Crystal record: ZrSeS4 (P2/m)

ZrSeS4 was derived from ZrTeS4 (P2/m) by replacing Te by Se.

The geometry is from r2SCAN+D3(BJ) (VASP, 450 eV cutoff) under symmetry constraints. Single-point runs followed with the hybrid HSE06+D3(BJ) (VASP). Values from rev-vdW-DF2 (VASP) follow a separate relaxation.

Computing times, on virtual CPUs of a shared Intel Xeon server
Method | k-points | One run
r2SCAN+D3(BJ) (VASP) | 6×11×7 | 3.3 min on 2 CPUs
rev-vdW-DF2 (VASP) | 6×11×7 | 2.4 min on 1 CPU
HSE06+D3(BJ) (VASP) | 3×6×4 | 4.4 min on 16 CPUs
RS-DDH (VASP) | 3×6×4 | 2.5 min on 16 CPUs
One run is the wall time to compute the 6-atom cell from scratch, at fixed geometry with those k-points, plus any analysis of its bands, orbitals and charges, which differs between methods. One run of RS-DDH (VASP) leaves out the run for its permittivity.

A machine-learned potential finds that this structure, once disturbed, distorts and gains at least 10 meV per atom. The formation energy's elemental references include the S8 molecule.

The crystal is monoclinic (P2/m). Its primitive cell in fractional coordinates:
a, b, c = 6.328, 3.618, 5.788 Å; α, β, γ = 90°, 89.88°, 90°
S 0.3379 0 0.2444
S 0.6621 0 0.7556
S 0.1765 0.5 0.7528
S 0.8235 0.5 0.2472
Zr 0 0 0
Se 0.5 0.5 0

Zr has 6 S at 2.56 to 2.57 Å; Se has 6 S at 2.50 to 2.51 Å.

Property | Method and value
Band gap (eV) | r2SCAN+D3(BJ) gives 1.06, HSE06+D3(BJ) gives 1.36, rev-vdW-DF2 gives 0.93
Formation energy (eV/atom) | r2SCAN+D3(BJ) gives −0.770, rev-vdW-DF2 gives −0.749
Volume per atom (Å³) | r2SCAN+D3(BJ) gives 22.09, rev-vdW-DF2 gives 21.97
Bulk modulus (GPa) | r2SCAN+D3(BJ) gives 37, rev-vdW-DF2 gives 36
Harmonic-mean electron mass (m_e) | r2SCAN+D3(BJ) gives 0.235
Harmonic-mean hole mass (m_e) | r2SCAN+D3(BJ) gives 0.22

In r2SCAN+D3(BJ) the gap is indirect; the valence edge is mainly S p; the conduction edge is mainly Se p and Zr d.